Relaxed structures: MgCuAgZn6

Biaxial strain was applied to MgCuAgZn6 in the (010) plane. Positive strain is tensile. Indices refer to the conventional cell of the ordered crystal (Cm). The atoms and the rest of the lattice relaxed, so that the only stress is the imposed one.

MgCuAgZn6 (Cm), relaxed in r2SCAN:
{"group": "Cm", "cell": {"a": 8.673, "b": 3.92, "c": 8.17, "beta": 109.07}, "sites": [["Ag", "2a", 0.1614, 0.5, 0.8855], ["Cu", "2a", 0.3514, 0, 0.1305], ["Mg", "2a", 0.002, 0, 0.0058], ["Zn", "2a", 0.0033, 0, 0.339], ["Zn", "2a", 0.1629, 0.5, 0.5494], ["Zn", "2a", 0.1812, 0.5, 0.2271], ["Zn", "2a", 0.3197, 0, 0.7695], ["Zn", "2a", 0.3307, 0, 0.4395], ["Zn", "2a", 0.4875, 0.5, 0.6538]]}

MgCuAgZn6 (Cm), relaxed in PBEsol:
{"group": "Cm", "cell": {"a": 8.647, "b": 3.895, "c": 8.129, "beta": 108.98}, "sites": [["Ag", "2a", 0.1619, 0.5, 0.8853], ["Cu", "2a", 0.3493, 0, 0.1295], ["Mg", "2a", 0.0015, 0, 0.0055], ["Zn", "2a", 0.0025, 0, 0.3387], ["Zn", "2a", 0.1639, 0.5, 0.55], ["Zn", "2a", 0.18, 0.5, 0.2266], ["Zn", "2a", 0.3212, 0, 0.7703], ["Zn", "2a", 0.3306, 0, 0.4395], ["Zn", "2a", 0.4891, 0.5, 0.6545]]}

MgCuAgZn6 (Cm), -0.75% biaxial strain in the (010) plane, relaxed in r2SCAN:
{"group": "Cm", "cell": {"a": 8.608, "b": 3.952, "c": 8.109, "beta": 109.1}, "sites": [["Ag", "2a", 0.1605, 0.5, 0.8853], ["Cu", "2a", 0.3528, 0, 0.1294], ["Mg", "2a", 0.0029, 0, 0.0059], ["Zn", "2a", 0.0037, 0, 0.3393], ["Zn", "2a", 0.1624, 0.5, 0.5493], ["Zn", "2a", 0.182, 0.5, 0.227], ["Zn", "2a", 0.3186, 0, 0.7709], ["Zn", "2a", 0.3307, 0, 0.4392], ["Zn", "2a", 0.4864, 0.5, 0.6537]]}

MgCuAgZn6 (Cm), -0.75% biaxial strain in the (010) plane, relaxed in PBEsol:
{"group": "Cm", "cell": {"a": 8.582, "b": 3.925, "c": 8.069, "beta": 108.98}, "sites": [["Ag", "2a", 0.161, 0.5, 0.8851], ["Cu", "2a", 0.3508, 0, 0.1286], ["Mg", "2a", 0.0024, 0, 0.0056], ["Zn", "2a", 0.003, 0, 0.3391], ["Zn", "2a", 0.1634, 0.5, 0.5498], ["Zn", "2a", 0.1807, 0.5, 0.2266], ["Zn", "2a", 0.3201, 0, 0.7715], ["Zn", "2a", 0.3305, 0, 0.4394], ["Zn", "2a", 0.488, 0.5, 0.6544]]}

MgCuAgZn6 (Cm), +0.75% biaxial strain in the (010) plane, relaxed in r2SCAN:
{"group": "Cm", "cell": {"a": 8.738, "b": 3.89, "c": 8.232, "beta": 109.1}, "sites": [["Ag", "2a", 0.1623, 0.5, 0.8856], ["Cu", "2a", 0.3499, 0, 0.1317], ["Mg", "2a", 0.0011, 0, 0.0056], ["Zn", "2a", 0.0029, 0, 0.3386], ["Zn", "2a", 0.1634, 0.5, 0.5495], ["Zn", "2a", 0.1805, 0.5, 0.227], ["Zn", "2a", 0.3207, 0, 0.7683], ["Zn", "2a", 0.3308, 0, 0.4396], ["Zn", "2a", 0.4885, 0.5, 0.6541]]}

MgCuAgZn6 (Cm), +0.75% biaxial strain in the (010) plane, relaxed in PBEsol:
{"group": "Cm", "cell": {"a": 8.711, "b": 3.864, "c": 8.191, "beta": 108.98}, "sites": [["Ag", "2a", 0.1627, 0.5, 0.8856], ["Cu", "2a", 0.3478, 0, 0.1306], ["Mg", "2a", 0.0006, 0, 0.0053], ["Zn", "2a", 0.0022, 0, 0.3383], ["Zn", "2a", 0.1644, 0.5, 0.5503], ["Zn", "2a", 0.1794, 0.5, 0.2266], ["Zn", "2a", 0.3221, 0, 0.7691], ["Zn", "2a", 0.3306, 0, 0.4396], ["Zn", "2a", 0.4902, 0.5, 0.6547]]}

MgCuAgZn6 (Cm), +1.5% biaxial strain in the (010) plane, relaxed in r2SCAN:
{"group": "Cm", "cell": {"a": 8.803, "b": 3.845, "c": 8.293, "beta": 109.1}, "sites": [["Ag", "2a", 0.1633, 0.5, 0.8861], ["Cu", "2a", 0.3477, 0, 0.1325], ["Mg", "2a", 0.4999, 0.5, 0.0054], ["Zn", "2a", 0.0026, 0, 0.3381], ["Zn", "2a", 0.1641, 0.5, 0.5498], ["Zn", "2a", 0.1798, 0.5, 0.2269], ["Zn", "2a", 0.3218, 0, 0.7669], ["Zn", "2a", 0.331, 0, 0.4399], ["Zn", "2a", 0.4899, 0.5, 0.6544]]}

MgCuAgZn6 (Cm), +1.5% biaxial strain in the (010) plane, relaxed in PBEsol:
{"group": "Cm", "cell": {"a": 8.776, "b": 3.815, "c": 8.252, "beta": 108.98}, "sites": [["Ag", "2a", 0.1639, 0.5, 0.8862], ["Cu", "2a", 0.3455, 0, 0.1314], ["Mg", "2a", 0.4995, 0.5, 0.0051], ["Zn", "2a", 0.0019, 0, 0.3377], ["Zn", "2a", 0.165, 0.5, 0.5507], ["Zn", "2a", 0.1786, 0.5, 0.2264], ["Zn", "2a", 0.3233, 0, 0.7676], ["Zn", "2a", 0.3307, 0, 0.4399], ["Zn", "2a", 0.4916, 0.5, 0.6551]]}

MgCuAgZn6 (Cm), +1.5% biaxial strain in the (010) plane, other dimensions held, relaxed in r2SCAN:
{"group": "Cm", "cell": {"a": 8.803, "b": 3.92, "c": 8.293, "beta": 109.1}, "sites": [["Ag", "2a", 0.1621, 0.5, 0.8851], ["Cu", "2a", 0.3504, 0, 0.1332], ["Mg", "2a", 0.0009, 0, 0.0056], ["Zn", "2a", 0.0026, 0, 0.3388], ["Zn", "2a", 0.1636, 0.5, 0.5494], ["Zn", "2a", 0.1809, 0.5, 0.2267], ["Zn", "2a", 0.3203, 0, 0.7679], ["Zn", "2a", 0.3306, 0, 0.4395], ["Zn", "2a", 0.4886, 0.5, 0.6539]]}

MgCuAgZn6 (Cm), +1.5% biaxial strain in the (010) plane, other dimensions held, relaxed in PBEsol:
{"group": "Cm", "cell": {"a": 8.776, "b": 3.894, "c": 8.252, "beta": 108.98}, "sites": [["Ag", "2a", 0.1626, 0.5, 0.8851], ["Cu", "2a", 0.3481, 0, 0.1319], ["Mg", "2a", 0.0005, 0, 0.0053], ["Zn", "2a", 0.0019, 0, 0.3385], ["Zn", "2a", 0.1647, 0.5, 0.5502], ["Zn", "2a", 0.1797, 0.5, 0.2262], ["Zn", "2a", 0.3218, 0, 0.7687], ["Zn", "2a", 0.3304, 0, 0.4395], ["Zn", "2a", 0.4904, 0.5, 0.6546]]}
